Orthorhombic In3GaTe2S2 from first principles

The starting structure is that of InTe (I4/mcm), with 1/2 of the Te replaced by S and 1/4 of the In replaced by Ga in one ordered arrangement.

We optimised the atoms and lattice with plane-wave r2SCAN in VASP, keeping the symmetry. We then ran the hybrid HSE06 (VASP) on the result. For comparison we relaxed it with PBEsol (VASP) and the machine-learned potential MACE-MPA-0.

Computing times, on virtual CPUs of a shared Intel Xeon server
Method | k-points | One run
r2SCAN (VASP) | 5×5×5 | not given
r2SCAN (GPAW) | 5×5×5 | 12 min on 8 CPUs
PBEsol (VASP) | 5×5×5 | not given
rSCAN (VASP) | 5×5×5 | not given
HSE06 (VASP) | 3×3×3 | not given
MACE-MPA-0 | n/a | under 1 s on 1 CPU
One run is the wall time to compute the 8-atom cell from scratch, at fixed geometry with those k-points, plus any analysis of its bands, orbitals and charges, which differs between methods.

A machine-learned potential finds that this structure, once disturbed, distorts and gains at least 27 meV per atom. Spin-orbit coupling is left out of the properties listed below, though the crystal holds Te. The formation energy's elemental references include the S8 molecule. A review of the runs doubts the volume per atom from PBEsol (VASP), as the k-mesh, or the interpolation on it, may be too coarse.

Orthorhombic, F222 (No. 22), with a = 6.963 Å, b = 11.429 Å, c = 11.684 Å
S 8i (1/4, 0.0840, 3/4)
Ga 4b (0, 0, 1/2)
In 4a (0, 0, 0), 8j (0.016, 1/4, 3/4)
Te 8h (1/4, 1/4, 0.0682)

At 0 K, PBEsol finds it unstable, with imaginary vibration at the zone centre (down to 55i cm⁻¹).

Band gap (eV): r2SCAN gives 0.22, HSE06 gives 0.41, PBEsol gives 0.00
Formation energy (eV/atom): r2SCAN gives −0.383, PBEsol gives −0.268, MACE-MPA-0 gives −0.319
Volume per atom (Å³): r2SCAN gives 29.06, PBEsol gives 26.90, MACE-MPA-0 gives 29.62
Highest TO phonon at Γ (cm⁻¹): PBEsol gives 300, MACE-MPA-0 gives 310

The r2SCAN gap is so narrow that the bands may be crossed or inverted.